Crystal record: LaScTiBiO6 (Pm)

LaScTiBiO6 was modelled from LaSc2BiO6 (Pmm2; itself made from BiFeO3 by substitution) by replacing 50% of the Sc by Ti in an ordered pattern.

Structure relaxed by PBEsol in the program VASP.

Computing times, on virtual CPUs of a shared server
Method | k-points | One run
PBEsol (VASP) | 8×4×6 | 2.8 min on 4 CPUs
r2SCAN (VASP) | 8×4×6 | 7.1 min on 8 CPUs
One run is the wall time to compute the 10-atom cell from scratch, at fixed geometry with those k-points, plus any analysis of its bands, orbitals and charges, which differs between methods.

An atom moved by 1.2 Å as the cell relaxed, so its bonds may not be those that it was built with. A machine-learned potential finds that this structure, once disturbed, distorts and gains at least 32 meV per atom. The density of states is a broadened average over interpolated bands, and can be 20% or more from the value at the Fermi level itself. The orbitals' densities at the program's own Fermi level add up to more than the PBEsol density of states. Two such values in three are over 10% too low, and some by half.

The crystal is monoclinic (Pm). Its primitive cell in fractional coordinates:
a, b, c = 3.519, 7.713, 5.181 Å; α, β, γ = 89.79°, 90°, 90°
O 0 0.6885 0.1928
O 0 0.9884 0.451
O 0.5 0.7748 0.6966
O 0 0.3139 0.1632
O 0 0.5105 0.664
O 0.5 0.2221 0.7202
Ti 0 0.7552 0.5235
Sc 0 0.2488 0.527
La 0.5 0.4973 0.9884
Bi 0.5 0.0005 0.9892

Formation energy (eV/atom): PBEsol gives −2.875
Volume per atom (Å³): PBEsol gives 14.06
Density of states within 0.4 eV of E_F (states/eV per atom): PBEsol gives 0.05

It has no band gap in PBEsol, and the states at the Fermi level are mainly Bi p and O p. The machine-learned potential MACE-MPA-0 has no result, as it relaxes the crystal to another structure.